Relaxed structures: Sr4SbAs

In Sr4SbAs, one Sr atom in 16 was replaced by Ca, Y or Ba. All runs used one cell of 24 atoms, in which the atoms and the lattice relaxed.

Sr4SbAs (P4/mmm), relaxed in PBEsol:
{"group": "P4/mmm", "cell": {"a": 5.324, "c": 7.576}, "sites": [["As", "1d", 0.5, 0.5, 0.5], ["Sb", "1a", 0, 0, 0], ["Sr", "4i", 0, 0.5, 0.2628]]}

Sr4SbAs (P4/mmm), relaxed in HSE06:
{"group": "P4/mmm", "cell": {"a": 5.388, "c": 7.668}, "sites": [["As", "1d", 0.5, 0.5, 0.5], ["Sb", "1a", 0, 0, 0], ["Sr", "4i", 0, 0.5, 0.2631]]}

Sr4SbAs (P4/mmm), relaxed in HSE12:
{"group": "P4/mmm", "cell": {"a": 5.383, "c": 7.663}, "sites": [["As", "1d", 0.5, 0.5, 0.5], ["Sb", "1a", 0, 0, 0], ["Sr", "4i", 0, 0.5, 0.2635]]}

Ca substituting for Sr in Sr4SbAs (P4/mmm), 1 in 16, relaxed in r2SCAN:
24
Lattice="0 10.7312 0 -10.7367 0 0 5.3684 5.3656 7.6374" pbc="T T T"
Sb 0 0.06 0.037
Sb 0 5.306 0.037
Sr -5.368 2.683 2.027
Ca 0 2.683 2.01
Sr -8.059 5.357 2.012
Sr -2.678 5.357 2.012
Sr -5.368 8.048 1.999
Sr 0 8.048 1.993
Sr -8.059 10.74 2.012
Sr -2.678 10.74 2.012
As -2.633 2.683 3.782
As 2.633 2.683 3.782
As -2.675 8.048 3.826
As 2.675 8.048 3.826
Sr -2.693 5.356 5.63
Sr 2.693 5.356 5.63
Sr -5.368 8.048 5.624
Sr 0 8.048 5.621
Sr -2.693 10.741 5.63
Sr 2.693 10.741 5.63
Sr -5.368 13.414 5.646
Sr 0 13.414 5.612
Sb 0 5.381 7.63
Sb 0 10.716 7.63

Ca substituting for Sr in Sr4SbAs (P4/mmm), 1 in 16, relaxed in PBEsol:
24
Lattice="0 10.6114 0 -10.6158 0 0 5.3079 5.3057 7.5528" pbc="T T T"
Sb 0 0.049 0.033
Sb 0 5.257 0.033
Sr -5.308 2.653 1.994
Ca 0 2.653 1.978
Sr -7.97 5.292 1.988
Sr -2.646 5.292 1.988
Sr -5.308 7.959 1.98
Sr 0 7.959 1.976
Sr -7.97 10.625 1.988
Sr -2.646 10.625 1.988
As -2.609 2.653 3.746
As 2.609 2.653 3.746
As -2.647 7.959 3.78
As 2.647 7.959 3.78
Sr 0 13.264 5.545
Sr -2.661 5.302 5.57
Sr 2.661 5.302 5.57
Sr -5.308 7.959 5.571
Sr 0 7.959 5.566
Sr -2.661 10.615 5.57
Sr 2.661 10.615 5.57
Sr -5.308 13.264 5.58
Sb 0 5.312 7.548
Sb 0 10.605 7.548

Ca substituting for Sr in Sr4SbAs (P4/mmm), 1 in 16, relaxed in HSE06:
24
Lattice="0 10.7365 0 -10.7451 0 0 5.3726 5.3682 7.6433" pbc="T T T"
Sb 0 0.06 0.04
Sb 0 5.308 0.04
Sr -5.373 2.684 2.03
Ca 0 2.684 2.012
Sr -8.061 5.36 2.013
Sr -2.684 5.36 2.013
Sr -5.373 8.052 2.001
Sr 0 8.052 1.993
Sr -8.061 10.744 2.013
Sr -2.684 10.744 2.013
As -2.633 2.684 3.784
As 2.633 2.684 3.784
As -2.675 8.052 3.829
As 2.675 8.052 3.829
Sr -2.698 5.358 5.634
Sr 2.698 5.358 5.634
Sr -5.373 8.052 5.627
Sr 0 8.052 5.627
Sr -2.698 10.746 5.634
Sr 2.698 10.746 5.634
Sr -5.373 13.421 5.65
Sr 0 13.421 5.621
Sb 0 5.385 7.633
Sb 0 10.72 7.633

Y substituting for Sr in Sr4SbAs (P4/mmm), 1 in 16, relaxed in r2SCAN:
24
Lattice="0 10.7069 0 -10.7106 0 0 5.3553 5.3535 7.6218" pbc="T T T"
Sb 0 0.168 0.091
Sb 0 5.185 0.091
Sr 0 8.03 1.943
Sr -8.008 5.398 1.996
Sr -2.702 5.398 1.996
Sr -5.355 8.03 1.97
Sr -8.008 10.662 1.996
Sr -2.702 10.662 1.996
Sr -5.355 2.677 2.083
Y 0 2.677 2.067
As -2.526 2.677 3.694
As 2.526 2.677 3.694
As -2.654 8.03 3.836
As 2.654 8.03 3.836
Sr -2.706 5.307 5.61
Sr 2.706 5.307 5.61
Sr -5.355 8.03 5.558
Sr 0 8.03 5.586
Sr -2.706 10.754 5.61
Sr 2.706 10.754 5.61
Sr -5.355 13.384 5.695
Sr 0 13.384 5.69
Sb 0 5.416 7.602
Sb 0 10.644 7.602

Y substituting for Sr in Sr4SbAs (P4/mmm), 1 in 16, relaxed in PBEsol:
24
Lattice="0 10.5898 0 -10.5785 0 0 5.2892 5.2949 7.5326" pbc="T T T"
Sb 0 0.135 0.082
Sb 0 5.159 0.082
Sr 0 7.942 1.934
Sr -5.289 2.647 2.03
Y 0 2.647 2.022
Sr -7.913 5.321 1.973
Sr -2.665 5.321 1.973
Sr -5.289 7.942 1.96
Sr -7.913 10.564 1.973
Sr -2.665 10.564 1.973
As -2.509 2.647 3.669
As 2.509 2.647 3.669
As -2.626 7.942 3.78
As 2.626 7.942 3.78
Sr -2.669 5.267 5.547
Sr 2.669 5.267 5.547
Sr -5.289 7.942 5.518
Sr 0 7.942 5.537
Sr -2.669 10.617 5.547
Sr 2.669 10.617 5.547
Sr -5.289 13.237 5.607
Sr 0 13.237 5.607
Sb 0 5.332 7.517
Sb 0 10.552 7.517

Y substituting for Sr in Sr4SbAs (P4/mmm), 1 in 16, relaxed in HSE06:
24
Lattice="0 10.7078 0 -10.7253 0 0 5.3626 5.3539 7.6255" pbc="T T T"
Sb 0 0.186 0.107
Sb 0 5.168 0.107
Sr 0 8.031 1.932
Sr -8.008 5.406 1.991
Sr -2.717 5.406 1.991
Sr -5.363 8.031 1.964
Sr -8.008 10.656 1.991
Sr -2.717 10.656 1.991
Sr -5.363 2.677 2.096
Y 0 2.677 2.065
As -2.508 2.677 3.684
As 2.508 2.677 3.684
As -2.648 8.031 3.842
As 2.648 8.031 3.842
Sr -5.363 8.031 5.549
Sr -2.72 5.303 5.617
Sr 2.72 5.303 5.617
Sr 0 8.031 5.591
Sr -2.72 10.759 5.617
Sr 2.72 10.759 5.617
Sr -5.363 13.385 5.713
Sr 0 13.385 5.707
Sb 0 5.426 7.597
Sb 0 10.636 7.597

Ba substituting for Sr in Sr4SbAs (P4/mmm), 1 in 16, relaxed in r2SCAN:
24
Lattice="0 10.8046 0 -10.8176 0 0 5.4088 5.4023 7.6913" pbc="T T T"
Sb -5.409 5.42 0.008
Sb -5.409 10.787 0.008
Sr -5.409 2.701 2.01
Ba 0 2.701 2.045
Sr -8.118 5.401 2.018
Sr -2.699 5.401 2.018
Sr -5.409 8.103 2.03
Sr 0 8.103 2.037
Sr -8.118 10.806 2.018
Sr -2.699 10.806 2.018
As -8.101 8.103 3.834
As -2.717 8.103 3.834
As -8.054 13.506 3.886
As -2.763 13.506 3.886
Sr -2.698 5.411 5.669
Sr 2.698 5.411 5.669
Sr -5.409 8.103 5.676
Sr 0 8.103 5.671
Sr -2.698 10.796 5.669
Sr 2.698 10.796 5.669
Sr -5.409 13.506 5.657
Sr 0 13.506 5.661
Sb -5.409 10.861 7.652
Sb -5.409 16.15 7.652

Ba substituting for Sr in Sr4SbAs (P4/mmm), 1 in 16, relaxed in PBEsol:
24
Lattice="0 10.6739 0 -10.695 0 0 5.3475 5.3369 7.6022" pbc="T T T"
Sb -5.348 5.346 0.006
Sb -5.348 10.664 0.006
Sr -5.347 2.668 1.993
Ba 0 2.668 2.031
Sr -8.026 5.339 1.991
Sr -2.669 5.339 1.991
Sr -5.348 8.005 1.999
Sr 0 8.005 2.002
Sr -8.026 10.672 1.991
Sr -2.669 10.672 1.991
As -8.012 8.005 3.793
As -2.683 8.005 3.793
As -7.966 13.342 3.836
As -2.729 13.342 3.836
Sr -2.67 5.34 5.606
Sr 2.67 5.34 5.606
Sr -5.347 8.005 5.607
Sr 0 8.005 5.601
Sr -2.67 10.67 5.606
Sr 2.67 10.67 5.606
Sr -5.348 13.342 5.6
Sr 0 13.342 5.601
Sb -5.348 10.717 7.567
Sb -5.348 15.968 7.567

Ba substituting for Sr in Sr4SbAs (P4/mmm), 1 in 16, relaxed in HSE06:
24
Lattice="0 10.8121 0 -10.818 0 0 5.409 5.4061 7.6955" pbc="T T T"
Sb -5.409 5.424 0.012
Sb -5.409 10.794 0.012
Sr -5.409 2.703 2.01
Ba 0 2.703 2.043
Sr -8.122 5.406 2.019
Sr -2.696 5.406 2.019
Sr -5.409 8.109 2.031
Sr 0 8.109 2.039
Sr -8.122 10.813 2.019
Sr -2.696 10.813 2.019
As -8.099 8.109 3.837
As -2.719 8.109 3.837
As -8.055 13.515 3.886
As -2.763 13.515 3.886
Sr -2.694 5.415 5.671
Sr 2.694 5.415 5.671
Sr -5.409 8.109 5.682
Sr 0 8.109 5.673
Sr -2.694 10.804 5.671
Sr 2.694 10.804 5.671
Sr -5.409 13.515 5.661
Sr 0 13.515 5.666
Sb -5.409 10.868 7.654
Sb -5.409 16.162 7.654

Ba substituting for Sr in Sr4SbAs (P4/mmm), 1 in 16, relaxed in HSE12:
24
Lattice="0 10.8026 0 -10.8104 0 0 5.4052 5.4013 7.6902" pbc="T T T"
Sb -5.405 5.427 0.016
Sb -5.405 10.777 0.016
Sr -5.405 2.701 2.004
Ba 0 2.701 2.042
Sr -8.121 5.396 2.02
Sr -2.689 5.396 2.02
Sr -5.405 8.102 2.035
Sr 0 8.102 2.048
Sr -8.121 10.808 2.02
Sr -2.689 10.808 2.02
As -8.089 8.102 3.831
As -2.721 8.102 3.831
As -8.046 13.503 3.886
As -2.764 13.503 3.886
Sr -2.688 5.414 5.665
Sr 2.688 5.414 5.665
Sr -5.405 8.102 5.683
Sr 0 8.102 5.67
Sr -2.688 10.79 5.665
Sr 2.688 10.79 5.665
Sr -5.405 13.503 5.652
Sr 0 13.503 5.65
Sb -5.405 10.865 7.645
Sb -5.405 16.141 7.645
